Relaxed structures: UO2F2

In a sheet of UO2F2, one F atom in 14 was replaced by H, S or Se. All runs used one cell of 35 atoms, in which the atoms and the in-plane lattice relaxed.

A sheet of UO2F2, relaxed in PBEsol:
35
Lattice="10.4775 -3.6295 0 -2.0955 10.8886 0 0 0 16.5569" pbc="T T F"
O 0 0 6.524
O 4.191 0 6.524
O 8.382 0 6.524
O 2.096 3.63 6.524
O 6.287 3.63 6.524
O 0 7.259 6.524
O 4.191 7.259 6.524
F 8.382 -2.42 8.278
F 6.287 -1.21 8.278
U 0 0 8.278
U 4.191 0 8.278
U 8.382 0 8.278
F 2.096 1.21 8.278
F 6.287 1.21 8.278
F 0 2.42 8.278
F 4.191 2.42 8.278
F 8.382 2.42 8.278
U 2.096 3.63 8.278
U 6.287 3.63 8.278
F 0 4.839 8.278
F 4.191 4.839 8.278
F 8.382 4.839 8.278
F 2.096 6.049 8.278
F 6.287 6.049 8.278
U 0 7.259 8.278
U 4.191 7.259 8.278
F 2.096 8.469 8.278
F 0 9.679 8.278
O 0 0 10.033
O 4.191 0 10.033
O 8.382 0 10.033
O 2.096 3.63 10.033
O 6.287 3.63 10.033
O 0 7.259 10.033
O 4.191 7.259 10.033

A sheet of UO2F2, relaxed in PBEsol+U:
35
Lattice="10.5337 -3.649 0 -2.1067 10.9469 0 0 0 16.5569" pbc="T T F"
O 0 0 6.53
O 4.213 0 6.53
O 8.427 0 6.53
O 2.107 3.649 6.53
O 6.32 3.649 6.53
O 0 7.298 6.53
O 4.213 7.298 6.53
F 8.427 -2.433 8.278
F 6.32 -1.216 8.278
U 0 0 8.278
U 4.213 0 8.278
U 8.427 0 8.278
F 2.107 1.216 8.278
F 6.32 1.216 8.278
F 0 2.433 8.278
F 4.213 2.433 8.278
F 8.427 2.433 8.278
U 2.107 3.649 8.278
U 6.32 3.649 8.278
F 0 4.865 8.278
F 4.213 4.865 8.278
F 8.427 4.865 8.278
F 2.107 6.082 8.278
F 6.32 6.082 8.278
U 0 7.298 8.278
U 4.213 7.298 8.278
F 2.107 8.514 8.278
F 0 9.731 8.278
O 0 0 10.027
O 4.213 0 10.027
O 8.427 0 10.027
O 2.107 3.649 10.027
O 6.32 3.649 10.027
O 0 7.298 10.027
O 4.213 7.298 10.027

A sheet of UO2F2, relaxed in r2SCAN:
35
Lattice="10.5416 -3.6517 0 -2.1083 10.9551 0 0 0 16.5569" pbc="T T F"
O 0 0 6.531
O 4.217 0 6.531
O 8.433 0 6.531
O 2.108 3.652 6.531
O 6.325 3.652 6.531
O 0 7.303 6.531
O 4.217 7.303 6.531
F 8.433 -2.434 8.278
F 6.325 -1.217 8.278
U 0 0 8.278
U 4.217 0 8.278
U 8.433 0 8.278
F 2.108 1.217 8.278
F 6.325 1.217 8.278
F 0 2.434 8.278
F 4.217 2.434 8.278
F 8.433 2.434 8.278
U 2.108 3.652 8.278
U 6.325 3.652 8.278
F 0 4.869 8.278
F 4.217 4.869 8.278
F 8.433 4.869 8.278
F 2.108 6.086 8.278
F 6.325 6.086 8.278
U 0 7.303 8.278
U 4.217 7.303 8.278
F 2.108 8.521 8.278
F 0 9.738 8.278
O 0 0 10.026
O 4.217 0 10.026
O 8.433 0 10.026
O 2.108 3.652 10.026
O 6.325 3.652 10.026
O 0 7.303 10.026
O 4.217 7.303 10.026

H substituting for F in a sheet of UO2F2, 1 in 14, relaxed in PBEsol:
35
Lattice="10.4401 -3.6166 0 -2.088 10.8497 0 0 0 16.5569" pbc="T T F"
O 0.061 0.038 6.523
O 4.113 0.034 6.523
O 8.34 -0.005 6.524
O 2.09 3.545 6.523
O 6.266 3.629 6.524
O 0.01 7.225 6.524
O 4.176 7.233 6.524
F 8.352 -2.39 8.278
F 6.239 -1.196 8.278
U 0.041 0.025 8.278
U 4.134 0.023 8.278
U 8.336 -0.001 8.278
H 2.088 1.206 8.278
F 6.253 1.225 8.278
F 0.05 2.38 8.278
F 4.125 2.383 8.278
F 8.352 2.411 8.278
U 2.089 3.569 8.278
U 6.271 3.631 8.278
F -0.012 4.803 8.278
F 4.194 4.811 8.278
F 8.375 4.822 8.278
F 2.092 6.001 8.278
F 6.285 6.045 8.278
U 0.009 7.219 8.278
U 4.176 7.233 8.278
F 2.07 8.428 8.278
F 0.002 9.703 8.278
O 0.061 0.038 10.034
O 4.113 0.034 10.034
O 8.34 -0.005 10.033
O 2.09 3.545 10.034
O 6.266 3.629 10.033
O 0.01 7.225 10.033
O 4.176 7.233 10.033

H substituting for F in a sheet of UO2F2, 1 in 14, relaxed in PBEsol+U:
35
Lattice="10.4949 -3.6355 0 -2.099 10.9066 0 0 0 16.5569" pbc="T T F"
O 0.056 0.033 6.53
O 4.142 0.032 6.53
O 8.38 0.001 6.53
O 2.099 3.571 6.53
O 6.306 3.649 6.53
O 0.007 7.256 6.53
O 4.198 7.271 6.53
F 8.399 -2.408 8.278
F 6.274 -1.203 8.278
U 0.044 0.027 8.278
U 4.153 0.025 8.278
U 8.377 0.001 8.278
H 2.099 1.212 8.278
F 6.284 1.227 8.278
F 0.034 2.402 8.278
F 4.162 2.405 8.278
F 8.396 2.424 8.278
U 2.1 3.584 8.278
U 6.307 3.652 8.278
F -0.007 4.828 8.278
F 4.21 4.836 8.278
F 8.416 4.851 8.278
F 2.103 6.035 8.278
F 6.316 6.075 8.278
U 0.009 7.254 8.278
U 4.198 7.271 8.278
F 2.083 8.478 8.278
F 0.001 9.735 8.278
O 0.056 0.033 10.027
O 4.142 0.032 10.027
O 8.38 0.001 10.027
O 2.099 3.571 10.027
O 6.306 3.649 10.027
O 0.007 7.256 10.027
O 4.198 7.271 10.027

H substituting for F in a sheet of UO2F2, 1 in 14, relaxed in r2SCAN:
35
Lattice="10.5045 -3.6389 0 -2.1009 10.9166 0 0 0 16.5569" pbc="T T F"
O 0.056 0.035 6.53
O 4.144 0.032 6.53
O 8.391 -0.002 6.531
O 2.103 3.573 6.53
O 6.307 3.651 6.531
O 0.008 7.268 6.531
O 4.202 7.278 6.531
F 8.404 -2.406 8.278
F 6.277 -1.203 8.278
U 0.041 0.025 8.278
U 4.16 0.023 8.278
U 8.386 0 8.278
H 2.101 1.213 8.278
F 6.292 1.231 8.278
F 0.044 2.399 8.278
F 4.156 2.402 8.278
F 8.404 2.426 8.278
U 2.102 3.591 8.278
U 6.311 3.654 8.278
F -0.01 4.833 8.278
F 4.219 4.842 8.278
F 8.425 4.852 8.278
F 2.105 6.038 8.278
F 6.324 6.082 8.278
U 0.009 7.263 8.278
U 4.202 7.278 8.278
F 2.084 8.481 8.278
F 0.002 9.755 8.278
O 0.056 0.035 10.027
O 4.144 0.032 10.027
O 8.391 -0.002 10.026
O 2.103 3.573 10.027
O 6.307 3.651 10.026
O 0.008 7.268 10.026
O 4.202 7.278 10.026

S substituting for F in a sheet of UO2F2, 1 in 14, spin-polarized, relaxed in PBEsol:
35
Lattice="10.5437 -3.6524 0 -2.1087 10.9573 0 0 0 16.5569" pbc="T T F"
O 4.681 -0.287 6.43
O 2.108 4.213 6.43
O 7.933 7.04 6.43
O 8.361 -0.013 6.622
O 6.33 3.716 6.622
O 0.031 7.263 6.622
O 4.204 7.308 6.754
S 2.096 1.22 7.125
U 4.314 -0.06 8.137
U 2.095 3.782 8.137
U 8.313 7.244 8.137
F -0.052 2.467 8.201
F 4.249 2.457 8.201
F -0.019 9.695 8.201
F 6.343 1.2 8.304
F -0.01 4.909 8.304
F 8.389 4.857 8.304
F 8.406 -2.451 8.357
U 8.454 0.003 8.375
F 8.422 2.438 8.404
U 6.297 3.628 8.375
F 4.196 4.896 8.357
U -0.029 7.335 8.375
F 2.12 8.521 8.357
U 4.204 7.308 8.509
F 6.347 -1.224 8.608
F 2.087 6.125 8.608
F 6.288 6.065 8.608
O 0.235 0.137 9.846
O 3.964 0.151 9.846
O 2.088 3.373 9.846
O 8.538 0.018 10.128
O 6.268 3.547 10.128
O -0.084 7.401 10.128
O 4.204 7.308 10.264

S substituting for F in a sheet of UO2F2, 1 in 14, spin-polarized, relaxed in PBEsol+U:
35
Lattice="10.6083 -3.6748 0 -2.1217 11.0245 0 0 0 16.5569" pbc="T T F"
O 4.745 -0.305 6.429
O 2.118 4.278 6.429
O 7.949 7.061 6.429
O 8.404 -0.009 6.639
O 6.376 3.744 6.639
O 0.032 7.298 6.639
O 4.23 7.353 6.783
S 2.109 1.228 7.07
U 4.352 -0.064 8.119
U 2.106 3.816 8.119
U 8.355 7.281 8.119
F -0.057 2.482 8.156
F 4.278 2.476 8.156
F -0.017 9.75 8.156
F 6.379 1.205 8.339
F -0.007 4.938 8.339
F 8.44 4.891 8.339
F 8.467 -2.475 8.395
U 8.509 0.001 8.385
F 8.474 2.453 8.397
U 6.332 3.648 8.385
F 4.209 4.922 8.395
U -0.029 7.384 8.385
F 2.136 8.586 8.395
U 4.23 7.353 8.531
F 6.403 -1.237 8.608
F 6.314 6.091 8.608
F 2.096 6.179 8.608
O 0.267 0.151 9.808
O 3.962 0.172 9.808
O 2.096 3.361 9.808
O 8.607 0.012 10.13
O 6.293 3.557 10.13
O -0.088 7.463 10.13
O 4.23 7.353 10.279

S substituting for F in a sheet of UO2F2, 1 in 14, spin-polarized, relaxed in r2SCAN:
35
Lattice="10.6003 -3.6721 0 -2.1201 11.0162 0 0 0 16.5569" pbc="T T F"
O 4.761 -0.326 6.434
O 2.124 4.302 6.434
O 7.915 7.048 6.434
O 8.396 -0.016 6.642
O 6.366 3.747 6.642
O 0.039 7.295 6.642
O 4.227 7.347 6.795
S 2.107 1.227 6.977
U 4.343 -0.065 8.115
U 2.108 3.809 8.115
U 8.35 7.28 8.115
F -0.047 2.474 8.169
F 4.263 2.469 8.169
F -0.016 9.755 8.169
F 6.376 1.207 8.321
F -0.01 4.934 8.321
F 8.436 4.884 8.321
F 8.453 -2.464 8.386
U 8.502 0.001 8.387
F 8.467 2.451 8.405
U 6.328 3.646 8.387
F 4.218 4.92 8.386
U -0.029 7.379 8.387
F 2.13 8.568 8.386
U 4.227 7.347 8.543
F 6.382 -1.229 8.636
F 6.322 6.097 8.636
F 2.097 6.158 8.636
O 0.269 0.155 9.803
O 3.954 0.172 9.803
O 2.097 3.354 9.803
O 8.6 0.018 10.131
O 6.294 3.552 10.131
O -0.093 7.455 10.131
O 4.227 7.347 10.29

Se substituting for F in a sheet of UO2F2, 1 in 14, spin-polarized, relaxed in PBEsol:
35
Lattice="10.537 -3.6501 0 -2.1074 10.9504 0 0 0 16.5569" pbc="T T F"
O 4.209 7.3 6.249
O 8.575 0.008 6.419
O 6.248 3.516 6.419
O -0.087 7.427 6.419
O 0.28 0.155 6.766
O 3.933 0.17 6.766
O 2.094 3.326 6.766
F 6.354 -1.226 7.89
F 2.091 6.12 7.89
F 6.29 6.056 7.89
U 4.209 7.3 8.003
F 8.424 2.434 8.134
F 8.407 -2.448 8.181
U 8.468 -0.003 8.17
F 6.352 1.197 8.242
U 6.292 3.614 8.17
F 8.389 4.846 8.242
F -0.006 4.908 8.242
F 4.205 4.889 8.181
U -0.024 7.34 8.17
F 2.123 8.51 8.181
F 4.236 2.442 8.407
F -0.025 2.452 8.407
F -0.012 9.707 8.407
U 4.343 -0.077 8.456
U 2.102 3.804 8.456
U 8.291 7.223 8.456
Se 2.102 1.217 9.776
O 4.209 7.3 9.757
O 8.355 -0.014 9.922
O 6.339 3.718 9.922
O 0.042 7.247 9.922
O 4.8 -0.358 10.133
O 2.117 4.341 10.133
O 7.818 6.968 10.133

Se substituting for F in a sheet of UO2F2, 1 in 14, spin-polarized, relaxed in PBEsol+U:
35
Lattice="10.6026 -3.6729 0 -2.1205 11.0186 0 0 0 16.5569" pbc="T T F"
O 4.236 7.346 6.225
O 8.645 0.007 6.419
O 6.278 3.524 6.419
O -0.095 7.488 6.419
O 0.326 0.174 6.813
O 3.919 0.2 6.813
O 2.1 3.299 6.813
F 6.407 -1.238 7.885
F 6.319 6.084 7.885
F 2.101 6.172 7.885
U 4.236 7.346 7.973
F 8.469 -2.472 8.137
F 8.477 2.449 8.148
F 4.219 4.916 8.137
F 2.14 8.576 8.137
U 8.521 -0.005 8.162
F 6.387 1.2 8.213
U 6.33 3.637 8.162
F 0.001 4.936 8.213
F 8.44 4.883 8.213
U -0.023 7.387 8.162
U 4.379 -0.081 8.476
F -0.041 2.474 8.456
F 4.275 2.467 8.456
U 2.114 3.837 8.476
U 8.335 7.263 8.476
F -0.009 9.751 8.456
O 4.236 7.346 9.721
Se 2.115 1.224 9.808
O 8.39 -0.016 9.906
O 6.386 3.756 9.906
O 0.052 7.278 9.906
O 4.86 -0.381 10.134
O 2.133 4.404 10.134
O 7.834 6.996 10.134

Se substituting for F in a sheet of UO2F2, 1 in 14, spin-polarized, relaxed in r2SCAN:
35
Lattice="10.5912 -3.6689 0 -2.1182 11.0067 0 0 0 16.5569" pbc="T T F"
O 4.231 7.338 6.219
O 8.633 0.014 6.42
O 6.279 3.519 6.42
O -0.1 7.474 6.42
O 0.31 0.167 6.804
O 3.929 0.189 6.804
O 2.1 3.313 6.804
F 6.384 -1.231 7.865
F 2.102 6.149 7.865
F 6.325 6.089 7.865
U 4.231 7.338 7.966
F 8.454 -2.458 8.148
F 8.468 2.446 8.142
F 4.227 4.91 8.148
F 2.13 8.555 8.148
U 8.511 -0.005 8.163
F 6.382 1.202 8.235
U 6.323 3.634 8.163
F -0.004 4.931 8.235
F 8.433 4.874 8.235
U -0.022 7.378 8.163
F -0.022 2.462 8.44
F 4.253 2.453 8.44
F -0.01 9.762 8.44
U 4.366 -0.08 8.475
U 2.115 3.826 8.475
U 8.33 7.261 8.475
O 4.231 7.338 9.713
O 8.384 -0.024 9.906
Se 2.113 1.223 9.897
O 6.37 3.754 9.906
O 0.058 7.277 9.906
O 4.867 -0.399 10.123
O 2.14 4.419 10.123
O 7.804 6.986 10.123
